Orthorhombic La8IrRuZn6 from first principles

La8IrRuZn6 was built from La4RuZn3 (I4/mmm) by replacing 50% of the Ru by Ir in an ordered pattern.

How was it computed?
VASP relaxed the cell in r2SCAN, with PBE PAW potentials (Zn, Ru_pv, La, Ir), a 450 eV cutoff, Gaussian smearing of 0.1 eV. A copy was also relaxed with PBEsol (Quantum ESPRESSO) and the machine-learned potential PET-OMat-S.

Computing times, on virtual CPUs of a shared Intel Xeon server
Method | k-points | One run
r2SCAN (VASP) | 5×5×5 | not given
PBEsol (Quantum ESPRESSO) | 5×5×5 | 7.9 min on 16 CPUs
PET-OMat-S | n/a | under 1 s on 1 CPU
One run is the wall time to compute the 16-atom cell from scratch, at fixed geometry with those k-points, plus any analysis of its bands, orbitals and charges, which differs between methods.

The density of states is a broadened average over interpolated bands, and can be 20% or more from the value at the Fermi level itself.

What does the calculation predict?
Formation energy (eV/atom): r2SCAN gives −0.377, PBEsol gives −0.286, PET-OMat-S gives −0.341
Volume per atom (Å³): r2SCAN gives 25.31, PBEsol gives 24.17, PET-OMat-S gives 25.69
Density of states within 0.4 eV of E_F (states/eV per atom): r2SCAN gives 0.71, PBEsol gives 0.78

It has no band gap in r2SCAN.

What is known of its stability?
At 0 K, PET-OMat-S finds it unstable, with imaginary vibration at the zone centre (down to 32i cm⁻¹).

Where are the atoms?
The crystal is orthorhombic (Cmmm). Its primitive cell in extended XYZ format, in Å:
16
Lattice="5.2144 5.2144 0 5.2143 -5.2143 0 2.6072 2.6072 -7.4484" pbc="T T T"
Zn 2.607 -2.607 0
Zn 2.607 2.607 0
Zn 7.822 2.607 -3.692
Zn 2.607 2.607 -3.642
Zn 5.214 5.214 -3.806
Zn 5.214 0 -3.757
Ir 0 0 0
Ru 5.214 0 0
La 7.818 -0.002 -5.668
La 7.825 5.217 -5.668
La 5.21 -2.609 -1.781
La 5.218 2.61 -1.781
La 10.431 2.611 -5.668
La 5.212 2.603 -5.668
La 7.824 0.004 -1.781
La 2.605 -0.004 -1.781